Relaxed structures: MoSSe

One point defect at a time was put into MoSSe: S vacancy; Se vacancy; S-on-Se antisite. The perfect cell has 24 atoms. Its lattice was held, and the atoms relaxed.

MoSSe (Pmma), relaxed in r2SCAN+D3(BJ) (VASP):
{"group": "Pmma", "cell": {"a": 12.709, "b": 3.235, "c": 5.597}, "sites": [["Mo", "2e", 0.25, 0, 0.6643], ["Mo", "2f", 0.25, 0.5, 0.153], ["S", "4j", 0.1288, 0.5, 0.8251], ["Se", "4i", 0.1183, 0, 0.3254]]}

A neutral S vacancy in MoSSe (Pmma), 24-atom cell, relaxed in r2SCAN+D3(BJ) (VASP):
23
Lattice="0 3.2349 5.5969 0 -3.2349 5.5969 12.7095 0 0" pbc="T T T"
Se 1.494 0.004 1.791
Se 4.844 0 1.793
Mo 9.535 0.019 1.891
Mo 3.169 0.001 3.688
Se 7.873 -0.025 3.792
Se 11.207 0.005 3.815
S 1.633 -1.617 4.588
S 4.71 -1.617 4.588
S 1.629 1.617 4.589
S 4.708 1.617 4.59
Mo 9.534 -1.617 4.811
Mo 9.538 1.617 4.769
Mo 3.172 -1.617 6.423
Mo 3.167 1.617 6.425
S 8.017 -1.617 6.614
S 8.008 1.617 6.638
S 11.07 1.617 6.594
Se 1.494 -0.004 7.387
Se 4.844 0 7.39
Mo 9.535 -0.019 7.488
Mo 3.169 -0.001 9.285
Se 7.873 0.025 9.389
Se 11.207 -0.005 9.412

A neutral S vacancy in MoSSe (Pmma), 24-atom cell, relaxed in rev-vdW-DF2 (VASP):
23
Lattice="0 3.2346 5.5946 0 -3.2346 5.5946 12.7227 0 0" pbc="T T T"
Se 1.479 0.004 1.789
Se 4.871 0 1.791
Mo 9.543 0.021 1.89
Mo 3.174 0.001 3.685
Se 7.864 -0.025 3.792
Se 11.235 0.005 3.813
S 1.625 -1.617 4.586
S 4.73 -1.617 4.585
S 1.621 1.617 4.587
S 4.727 1.617 4.588
Mo 9.544 -1.617 4.812
Mo 9.547 1.617 4.767
Mo 3.178 -1.617 6.421
Mo 3.173 1.617 6.423
S 8.005 -1.617 6.611
S 8.003 1.617 6.635
S 11.092 1.617 6.592
Se 1.479 -0.004 7.384
Se 4.871 0 7.386
Mo 9.543 -0.021 7.485
Mo 3.174 -0.001 9.28
Se 7.864 0.025 9.387
Se 11.235 -0.005 9.407

A neutral Se vacancy in MoSSe (Pmma), 24-atom cell, relaxed in r2SCAN+D3(BJ) (VASP):
23
Lattice="0 3.2349 5.5969 0 -3.2349 5.5969 12.7095 0 0" pbc="T T T"
Se 4.83 0 1.842
Se 1.479 0 1.851
Mo 9.554 0 1.888
Mo 3.159 0 3.741
Se 7.877 0 3.746
S 1.615 -1.615 4.639
S 4.697 -1.619 4.641
S 1.615 1.615 4.639
S 4.697 1.619 4.641
Mo 9.552 -1.574 4.701
Mo 9.552 1.574 4.701
Mo 3.154 -1.619 6.475
S 8.025 -1.649 6.533
Mo 3.154 1.619 6.475
S 8.025 1.649 6.533
S 11.087 -1.603 6.554
S 11.087 1.603 6.554
Se 1.482 0 7.44
Se 4.828 0 7.439
Mo 9.552 0 7.453
Mo 3.155 0 9.337
Se 11.219 0 9.34
Se 7.893 0 9.384

A neutral Se vacancy in MoSSe (Pmma), 24-atom cell, relaxed in rev-vdW-DF2 (VASP):
23
Lattice="0 3.2346 5.5946 0 -3.2346 5.5946 12.7227 0 0" pbc="T T T"
Se 1.464 0 1.849
Se 4.856 0 1.839
Mo 9.562 0 1.891
Mo 3.165 0 3.737
Se 7.86 0 3.747
S 1.607 -1.615 4.635
S 4.717 -1.619 4.637
S 1.607 1.615 4.635
S 4.717 1.619 4.637
Mo 9.562 -1.572 4.699
Mo 9.562 1.572 4.699
Mo 3.159 -1.619 6.471
S 8.021 -1.649 6.532
Mo 3.159 1.619 6.471
S 8.021 1.649 6.532
S 11.11 -1.604 6.554
S 11.11 1.604 6.554
Se 1.468 0 7.435
Se 4.854 0 7.434
Mo 9.561 0 7.452
Mo 3.16 0 9.331
Se 11.248 0 9.339
Se 7.885 0 9.383

A neutral S-on-Se antisite in MoSSe (Pmma), 24-atom cell, relaxed in r2SCAN+D3(BJ) (VASP):
24
Lattice="0 3.2349 5.5969 0 -3.2349 5.5969 12.7095 0 0" pbc="T T T"
Se 1.493 0 1.835
Se 4.843 0 1.829
Mo 9.554 0 1.886
Mo 3.171 0 3.727
Se 7.855 0 3.767
S 11.067 0 3.765
S 1.628 -1.615 4.626
S 4.709 -1.619 4.628
S 1.628 1.615 4.626
S 4.709 1.619 4.628
Mo 9.555 -1.603 4.723
Mo 9.555 1.603 4.723
Mo 3.168 -1.618 6.462
Mo 3.168 1.618 6.462
S 8.02 -1.619 6.565
S 11.096 -1.617 6.566
S 8.02 1.619 6.565
S 11.096 1.617 6.566
Se 1.497 0 7.427
Se 4.842 0 7.427
Mo 9.556 0 7.467
Mo 3.168 0 9.324
Se 7.885 0 9.366
Se 11.229 0 9.365

A neutral S-on-Se antisite in MoSSe (Pmma), 24-atom cell, relaxed in rev-vdW-DF2 (VASP):
24
Lattice="0 3.2346 5.5946 0 -3.2346 5.5946 12.7227 0 0" pbc="T T T"
Se 1.476 0 1.833
Se 4.867 0 1.827
Mo 9.565 0 1.887
Mo 3.175 0 3.723
Se 7.845 0 3.767
S 11.093 0 3.765
S 1.617 -1.615 4.623
S 4.727 -1.618 4.624
S 1.617 1.615 4.623
S 4.727 1.618 4.624
Mo 9.566 -1.603 4.722
Mo 9.566 1.603 4.722
Mo 3.171 -1.618 6.458
Mo 3.171 1.618 6.458
S 8.015 -1.619 6.564
S 11.12 -1.617 6.565
S 8.015 1.619 6.564
S 11.12 1.617 6.565
Se 1.48 0 7.422
Se 4.866 0 7.422
Mo 9.565 0 7.467
Mo 3.172 0 9.318
Se 7.875 0 9.364
Se 11.26 0 9.363
